Relaxed structures: MgYAu2

In MgYAu2, one Au atom in 16 was replaced by Ni or In. All runs used one cell of 32 atoms, in which the atoms and the lattice relaxed.

MgYAu2 (Fm-3m), relaxed in r2SCAN:
{"group": "Fm-3m", "cell": {"a": 6.895}, "sites": [["Au", "8c", 0.25, 0.25, 0.25], ["Mg", "4b", 0, 0, 0.5], ["Y", "4a", 0, 0, 0]]}

MgYAu2 (Fm-3m), relaxed in PBEsol:
{"group": "Fm-3m", "cell": {"a": 6.839}, "sites": [["Au", "8c", 0.25, 0.25, 0.25], ["Mg", "4b", 0, 0, 0.5], ["Y", "4a", 0, 0, 0]]}

MgYAu2 (Fm-3m), relaxed in r2SCAN+rVV10:
{"group": "Fm-3m", "cell": {"a": 6.863}, "sites": [["Au", "8c", 0.25, 0.25, 0.25], ["Mg", "4b", 0, 0, 0.5], ["Y", "4a", 0, 0, 0]]}

MgYAu2 (Fm-3m), relaxed in HSE12s:
{"group": "Fm-3m", "cell": {"a": 6.922}, "sites": [["Au", "8c", 0.25, 0.25, 0.25], ["Mg", "4b", 0, 0, 0.5], ["Y", "4a", 0, 0, 0]]}

MgYAu2 (Fm-3m), relaxed in HSE06:
{"group": "Fm-3m", "cell": {"a": 6.914}, "sites": [["Au", "8c", 0.25, 0.25, 0.25], ["Mg", "4b", 0, 0, 0.5], ["Y", "4a", 0, 0, 0]]}

Ni substituting for Au in MgYAu2 (Fm-3m), 1 in 16, relaxed in r2SCAN:
{"group": "F-43m", "cell": {"a": 13.745}, "sites": [["Au", "4b", 0, 0, 0.5], ["Au", "4c", 0.25, 0.25, 0.25], ["Au", "4d", 0.25, 0.25, 0.75], ["Au", "24f", 0, 0, 0.2477], ["Au", "24g", 0.0012, 0.25, 0.25], ["Mg", "16e", 0.1232, 0.1232, 0.8768], ["Mg", "16e", 0.1257, 0.1257, 0.3743], ["Ni", "4a", 0, 0, 0], ["Y", "16e", 0.1224, 0.1224, 0.1224], ["Y", "16e", 0.1251, 0.1251, 0.6251]]}

Ni substituting for Au in MgYAu2 (Fm-3m), 1 in 16, relaxed in PBEsol:
{"group": "F-43m", "cell": {"a": 13.634}, "sites": [["Au", "4b", 0, 0, 0.5], ["Au", "4c", 0.25, 0.25, 0.25], ["Au", "4d", 0.25, 0.25, 0.75], ["Au", "24f", 0, 0, 0.2487], ["Au", "24g", 0.0014, 0.25, 0.25], ["Mg", "16e", 0.1233, 0.1233, 0.8767], ["Mg", "16e", 0.1257, 0.1257, 0.3743], ["Ni", "4a", 0, 0, 0], ["Y", "16e", 0.1221, 0.1221, 0.1221], ["Y", "16e", 0.1252, 0.1252, 0.6252]]}

Ni substituting for Au in MgYAu2 (Fm-3m), 1 in 16, relaxed in r2SCAN+rVV10:
{"group": "F-43m", "cell": {"a": 13.682}, "sites": [["Au", "4b", 0, 0, 0.5], ["Au", "4c", 0.25, 0.25, 0.25], ["Au", "4d", 0.25, 0.25, 0.75], ["Au", "24f", 0, 0, 0.248], ["Au", "24g", 0.0013, 0.25, 0.25], ["Mg", "16e", 0.1233, 0.1233, 0.8767], ["Mg", "16e", 0.1257, 0.1257, 0.3743], ["Ni", "4a", 0, 0, 0], ["Y", "16e", 0.1223, 0.1223, 0.1223], ["Y", "16e", 0.1251, 0.1251, 0.6251]]}

Ni substituting for Au in MgYAu2 (Fm-3m), 1 in 16, relaxed in HSE12s:
{"group": "F-43m", "cell": {"a": 13.799}, "sites": [["Au", "4b", 0, 0, 0.5], ["Au", "4c", 0.25, 0.25, 0.25], ["Au", "4d", 0.25, 0.25, 0.75], ["Au", "24f", 0, 0, 0.2487], ["Au", "24g", 0.0017, 0.25, 0.25], ["Mg", "16e", 0.1233, 0.1233, 0.8767], ["Mg", "16e", 0.1257, 0.1257, 0.3743], ["Ni", "4a", 0, 0, 0], ["Y", "16e", 0.1219, 0.1219, 0.1219], ["Y", "16e", 0.1252, 0.1252, 0.6252]]}

Ni substituting for Au in MgYAu2 (Fm-3m), 1 in 16, relaxed in HSE06:
{"group": "F-43m", "cell": {"a": 13.783}, "sites": [["Au", "4b", 0, 0, 0.5], ["Au", "4c", 0.25, 0.25, 0.25], ["Au", "4d", 0.25, 0.25, 0.75], ["Au", "24f", 0, 0, 0.2485], ["Au", "24g", 0.0016, 0.25, 0.25], ["Mg", "16e", 0.1233, 0.1233, 0.8767], ["Mg", "16e", 0.1257, 0.1257, 0.3743], ["Ni", "4a", 0, 0, 0], ["Y", "16e", 0.1221, 0.1221, 0.1221], ["Y", "16e", 0.1252, 0.1252, 0.6252]]}

In substituting for Au in MgYAu2 (Fm-3m), 1 in 16, relaxed in r2SCAN:
{"group": "F-43m", "cell": {"a": 13.838}, "sites": [["Au", "4b", 0, 0, 0.5], ["Au", "4c", 0.25, 0.25, 0.25], ["Au", "4d", 0.25, 0.25, 0.75], ["Au", "24f", 0, 0, 0.2442], ["Au", "24g", 0.0033, 0.25, 0.75], ["In", "4a", 0, 0, 0], ["Mg", "16e", 0.1242, 0.1242, 0.3758], ["Mg", "16e", 0.1281, 0.1281, 0.8719], ["Y", "16e", 0.1236, 0.1236, 0.6236], ["Y", "16e", 0.1288, 0.1288, 0.1288]]}

In substituting for Au in MgYAu2 (Fm-3m), 1 in 16, relaxed in PBEsol:
{"group": "F-43m", "cell": {"a": 13.724}, "sites": [["Au", "4b", 0, 0, 0.5], ["Au", "4c", 0.25, 0.25, 0.25], ["Au", "4d", 0.25, 0.25, 0.75], ["Au", "24f", 0, 0, 0.2446], ["Au", "24g", 0.003, 0.25, 0.75], ["In", "4a", 0, 0, 0], ["Mg", "16e", 0.1243, 0.1243, 0.3757], ["Mg", "16e", 0.1282, 0.1282, 0.8718], ["Y", "16e", 0.1236, 0.1236, 0.6236], ["Y", "16e", 0.1286, 0.1286, 0.1286]]}

In substituting for Au in MgYAu2 (Fm-3m), 1 in 16, relaxed in r2SCAN+rVV10:
{"group": "F-43m", "cell": {"a": 13.774}, "sites": [["Au", "4b", 0, 0, 0.5], ["Au", "4c", 0.25, 0.25, 0.25], ["Au", "4d", 0.25, 0.25, 0.75], ["Au", "24f", 0, 0, 0.2444], ["Au", "24g", 0.0033, 0.25, 0.75], ["In", "4a", 0, 0, 0], ["Mg", "16e", 0.1243, 0.1243, 0.3757], ["Mg", "16e", 0.128, 0.128, 0.872], ["Y", "16e", 0.1236, 0.1236, 0.6236], ["Y", "16e", 0.1287, 0.1287, 0.1287]]}

In substituting for Au in MgYAu2 (Fm-3m), 1 in 16, relaxed in HSE12s:
{"group": "F-43m", "cell": {"a": 13.891}, "sites": [["Au", "4b", 0, 0, 0.5], ["Au", "4c", 0.25, 0.25, 0.25], ["Au", "4d", 0.25, 0.25, 0.75], ["Au", "24f", 0, 0, 0.2444], ["Au", "24g", 0.0032, 0.25, 0.75], ["In", "4a", 0, 0, 0], ["Mg", "16e", 0.1244, 0.1244, 0.3756], ["Mg", "16e", 0.1279, 0.1279, 0.8721], ["Y", "16e", 0.1237, 0.1237, 0.6237], ["Y", "16e", 0.1287, 0.1287, 0.1287]]}

In substituting for Au in MgYAu2 (Fm-3m), 1 in 16, relaxed in HSE06:
{"group": "F-43m", "cell": {"a": 13.874}, "sites": [["Au", "4b", 0, 0, 0.5], ["Au", "4c", 0.25, 0.25, 0.25], ["Au", "4d", 0.25, 0.25, 0.75], ["Au", "24f", 0, 0, 0.2444], ["Au", "24g", 0.0032, 0.25, 0.75], ["In", "4a", 0, 0, 0], ["Mg", "16e", 0.1244, 0.1244, 0.3756], ["Mg", "16e", 0.128, 0.128, 0.872], ["Y", "16e", 0.1237, 0.1237, 0.6237], ["Y", "16e", 0.1286, 0.1286, 0.1286]]}
